Relaxed structures: Zn2InSb2

In Zn2InSb2, every Sb atom was replaced by P, As, Sn or Bi. Each began in the structure of Zn2InSb2, and the atoms and the lattice relaxed within its symmetry.

Zn2InSb2 (I4/mmm), relaxed in r2SCAN-L (VASP):
{"group": "I4/mmm", "cell": {"a": 4.061, "c": 15.561}, "sites": [["In", "2a", 0, 0, 0], ["Sb", "4e", 0, 0, 0.3676], ["Zn", "4d", 0, 0.5, 0.25]]}

Zn2InSb2 (I4/mmm), relaxed in HSEsol+SOC (our DFT code):
{"group": "I4/mmm", "cell": {"a": 3.989, "c": 15.27}, "sites": [["In", "2a", 0, 0, 0], ["Sb", "4e", 0, 0, 0.3708], ["Zn", "4d", 0, 0.5, 0.25]]}

Zn2InSb2 (I4/mmm), relaxed in LDA (CP2K):
{"group": "I4/mmm", "cell": {"a": 3.923, "c": 15.14}, "sites": [["In", "2a", 0, 0, 0], ["Sb", "4e", 0, 0, 0.3735], ["Zn", "4d", 0, 0.5, 0.25]]}

Zn2InP2 (I4/mmm), unstable to distortion according to a learned potential, relaxed in PBEsol (our DFT code):
{"group": "I4/mmm", "cell": {"a": 3.763, "c": 13.275}, "sites": [["In", "2a", 0, 0, 0], ["P", "4e", 0, 0, 0.3666], ["Zn", "4d", 0, 0.5, 0.25]]}

Zn2InP2 (I4/mmm), unstable to distortion according to a learned potential, relaxed in r2SCAN+SOC (our DFT code):
{"group": "I4/mmm", "cell": {"a": 3.806, "c": 13.614}, "sites": [["In", "2a", 0, 0, 0], ["P", "4e", 0, 0, 0.362], ["Zn", "4d", 0, 0.5, 0.25]]}

Zn2InP2 (I4/mmm), unstable to distortion according to a learned potential, relaxed in r2SCAN-L (VASP):
{"group": "I4/mmm", "cell": {"a": 3.829, "c": 13.698}, "sites": [["In", "2a", 0, 0, 0], ["P", "4e", 0, 0, 0.361], ["Zn", "4d", 0, 0.5, 0.25]]}

Zn2InP2 (I4/mmm), unstable to distortion according to a learned potential, relaxed in HSE06 (our DFT code):
{"group": "I4/mmm", "cell": {"a": 3.83, "c": 13.566}, "sites": [["In", "2a", 0, 0, 0], ["P", "4e", 0, 0, 0.3633], ["Zn", "4d", 0, 0.5, 0.25]]}

Zn2InP2 (I4/mmm), unstable to distortion according to a learned potential, relaxed in HSEsol+SOC (our DFT code):
{"group": "I4/mmm", "cell": {"a": 3.773, "c": 13.342}, "sites": [["In", "2a", 0, 0, 0], ["P", "4e", 0, 0, 0.3654], ["Zn", "4d", 0, 0.5, 0.25]]}

Zn2InP2 (I4/mmm), unstable to distortion according to a learned potential, relaxed in LDA (CP2K):
{"group": "I4/mmm", "cell": {"a": 3.722, "c": 13.302}, "sites": [["In", "2a", 0, 0, 0], ["P", "4e", 0, 0, 0.3664], ["Zn", "4d", 0, 0.5, 0.25]]}

Zn2InAs2 (I4/mmm), unstable to distortion according to a learned potential, relaxed in PBEsol (our DFT code):
{"group": "I4/mmm", "cell": {"a": 3.838, "c": 13.867}, "sites": [["As", "4e", 0, 0, 0.3698], ["In", "2a", 0, 0, 0], ["Zn", "4d", 0, 0.5, 0.25]]}

Zn2InAs2 (I4/mmm), unstable to distortion according to a learned potential, relaxed in r2SCAN+SOC (our DFT code):
{"group": "I4/mmm", "cell": {"a": 3.894, "c": 14.156}, "sites": [["As", "4e", 0, 0, 0.3647], ["In", "2a", 0, 0, 0], ["Zn", "4d", 0, 0.5, 0.25]]}

Zn2InAs2 (I4/mmm), unstable to distortion according to a learned potential, relaxed in r2SCAN-L (VASP):
{"group": "I4/mmm", "cell": {"a": 3.917, "c": 14.257}, "sites": [["As", "4e", 0, 0, 0.3644], ["In", "2a", 0, 0, 0], ["Zn", "4d", 0, 0.5, 0.25]]}

Zn2InAs2 (I4/mmm), unstable to distortion according to a learned potential, relaxed in HSE06 (our DFT code):
{"group": "I4/mmm", "cell": {"a": 3.914, "c": 14.156}, "sites": [["As", "4e", 0, 0, 0.3661], ["In", "2a", 0, 0, 0], ["Zn", "4d", 0, 0.5, 0.25]]}

Zn2InAs2 (I4/mmm), unstable to distortion according to a learned potential, relaxed in HSEsol+SOC (our DFT code):
{"group": "I4/mmm", "cell": {"a": 3.855, "c": 13.905}, "sites": [["As", "4e", 0, 0, 0.3681], ["In", "2a", 0, 0, 0], ["Zn", "4d", 0, 0.5, 0.25]]}

Zn2InAs2 (I4/mmm), unstable to distortion according to a learned potential, relaxed in LDA (CP2K):
{"group": "I4/mmm", "cell": {"a": 3.802, "c": 13.772}, "sites": [["As", "4e", 0, 0, 0.3704], ["In", "2a", 0, 0, 0], ["Zn", "4d", 0, 0.5, 0.25]]}

Zn2InSn2 (I4/mmm), unstable to distortion according to a learned potential, relaxed in PBEsol (our DFT code):
{"group": "I4/mmm", "cell": {"a": 3.708, "c": 16.512}, "sites": [["In", "2a", 0, 0, 0], ["Sn", "4e", 0, 0, 0.3815], ["Zn", "4d", 0, 0.5, 0.25]]}

Zn2InSn2 (I4/mmm), unstable to distortion according to a learned potential, relaxed in r2SCAN+SOC (our DFT code):
{"group": "I4/mmm", "cell": {"a": 3.746, "c": 16.75}, "sites": [["In", "2a", 0, 0, 0], ["Sn", "4e", 0, 0, 0.3777], ["Zn", "4d", 0, 0.5, 0.25]]}

Zn2InSn2 (I4/mmm), unstable to distortion according to a learned potential, relaxed in r2SCAN-L (VASP):
{"group": "I4/mmm", "cell": {"a": 3.781, "c": 16.939}, "sites": [["In", "2a", 0, 0, 0], ["Sn", "4e", 0, 0, 0.377], ["Zn", "4d", 0, 0.5, 0.25]]}

Zn2InSn2 (I4/mmm), unstable to distortion according to a learned potential, relaxed in HSE06 (our DFT code):
{"group": "I4/mmm", "cell": {"a": 3.766, "c": 16.887}, "sites": [["In", "2a", 0, 0, 0], ["Sn", "4e", 0, 0, 0.3787], ["Zn", "4d", 0, 0.5, 0.25]]}

Zn2InSn2 (I4/mmm), unstable to distortion according to a learned potential, relaxed in HSEsol+SOC (our DFT code):
{"group": "I4/mmm", "cell": {"a": 3.714, "c": 16.591}, "sites": [["In", "2a", 0, 0, 0], ["Sn", "4e", 0, 0, 0.3796], ["Zn", "4d", 0, 0.5, 0.25]]}

Zn2InSn2 (I4/mmm), unstable to distortion according to a learned potential, relaxed in LDA (CP2K):
{"group": "I4/mmm", "cell": {"a": 3.674, "c": 16.367}, "sites": [["In", "2a", 0, 0, 0], ["Sn", "4e", 0, 0, 0.3805], ["Zn", "4d", 0, 0.5, 0.25]]}

Zn2InBi2 (I4/mmm), relaxed in PBEsol (our DFT code):
{"group": "I4/mmm", "cell": {"a": 3.948, "c": 16.153}, "sites": [["Bi", "4e", 0, 0, 0.3773], ["In", "2a", 0, 0, 0], ["Zn", "4d", 0, 0.5, 0.25]]}

Zn2InBi2 (I4/mmm), relaxed in r2SCAN+SOC (our DFT code):
{"group": "I4/mmm", "cell": {"a": 4.118, "c": 15.948}, "sites": [["Bi", "4e", 0, 0, 0.372], ["In", "2a", 0, 0, 0], ["Zn", "4d", 0, 0.5, 0.25]]}

Zn2InBi2 (I4/mmm), relaxed in r2SCAN-L (VASP):
{"group": "I4/mmm", "cell": {"a": 4.096, "c": 16.217}, "sites": [["Bi", "4e", 0, 0, 0.3717], ["In", "2a", 0, 0, 0], ["Zn", "4d", 0, 0.5, 0.25]]}

Zn2InBi2 (I4/mmm), relaxed in HSE06 (our DFT code):
{"group": "I4/mmm", "cell": {"a": 4.111, "c": 15.987}, "sites": [["Bi", "4e", 0, 0, 0.3724], ["In", "2a", 0, 0, 0], ["Zn", "4d", 0, 0.5, 0.25]]}

Zn2InBi2 (I4/mmm), relaxed in HSEsol+SOC (our DFT code):
{"group": "I4/mmm", "cell": {"a": 4.096, "c": 15.545}, "sites": [["Bi", "4e", 0, 0, 0.3744], ["In", "2a", 0, 0, 0], ["Zn", "4d", 0, 0.5, 0.25]]}

Zn2InBi2 (I4/mmm), relaxed in LDA (CP2K):
{"group": "I4/mmm", "cell": {"a": 3.953, "c": 15.794}, "sites": [["Bi", "4e", 0, 0, 0.3761], ["In", "2a", 0, 0, 0], ["Zn", "4d", 0, 0.5, 0.25]]}

Zn2InBi2 (I4/mmm), held on the lattice of Zn2InSb2, relaxed in r2SCAN (our DFT code):
{"group": "I4/mmm", "cell": {"a": 4.042, "c": 15.517}, "sites": [["Bi", "4e", 0, 0, 0.3763], ["In", "2a", 0, 0, 0], ["Zn", "4d", 0, 0.5, 0.25]]}

Zn2InBi2 (I4/mmm), held on the lattice of Zn2InSb2, relaxed in PBEsol (our DFT code):
{"group": "I4/mmm", "cell": {"a": 3.949, "c": 15.196}, "sites": [["Bi", "4e", 0, 0, 0.3819], ["In", "2a", 0, 0, 0], ["Zn", "4d", 0, 0.5, 0.25]]}

Zn2InBi2 (I4/mmm), held on the lattice of Zn2InSb2, relaxed in r2SCAN+SOC (our DFT code):
{"group": "I4/mmm", "cell": {"a": 4.047, "c": 15.479}, "sites": [["Bi", "4e", 0, 0, 0.3765], ["In", "2a", 0, 0, 0], ["Zn", "4d", 0, 0.5, 0.25]]}

Zn2InBi2 (I4/mmm), held on the lattice of Zn2InSb2, relaxed in r2SCAN-L (VASP):
{"group": "I4/mmm", "cell": {"a": 4.061, "c": 15.561}, "sites": [["Bi", "4e", 0, 0, 0.3768], ["In", "2a", 0, 0, 0], ["Zn", "4d", 0, 0.5, 0.25]]}

Zn2InBi2 (I4/mmm), held on the lattice of Zn2InSb2, relaxed in HSE06 (our DFT code):
{"group": "I4/mmm", "cell": {"a": 4.055, "c": 15.5}, "sites": [["Bi", "4e", 0, 0, 0.3763], ["In", "2a", 0, 0, 0], ["Zn", "4d", 0, 0.5, 0.25]]}

Zn2InBi2 (I4/mmm), held on the lattice of Zn2InSb2, relaxed in HSEsol+SOC (our DFT code):
{"group": "I4/mmm", "cell": {"a": 3.989, "c": 15.266}, "sites": [["Bi", "4e", 0, 0, 0.378], ["In", "2a", 0, 0, 0], ["Zn", "4d", 0, 0.5, 0.25]]}

Zn2InBi2 (I4/mmm), held on the lattice of Zn2InSb2, relaxed in LDA (CP2K):
{"group": "I4/mmm", "cell": {"a": 3.922, "c": 15.141}, "sites": [["Bi", "4e", 0, 0, 0.3802], ["In", "2a", 0, 0, 0], ["Zn", "4d", 0, 0.5, 0.25]]}
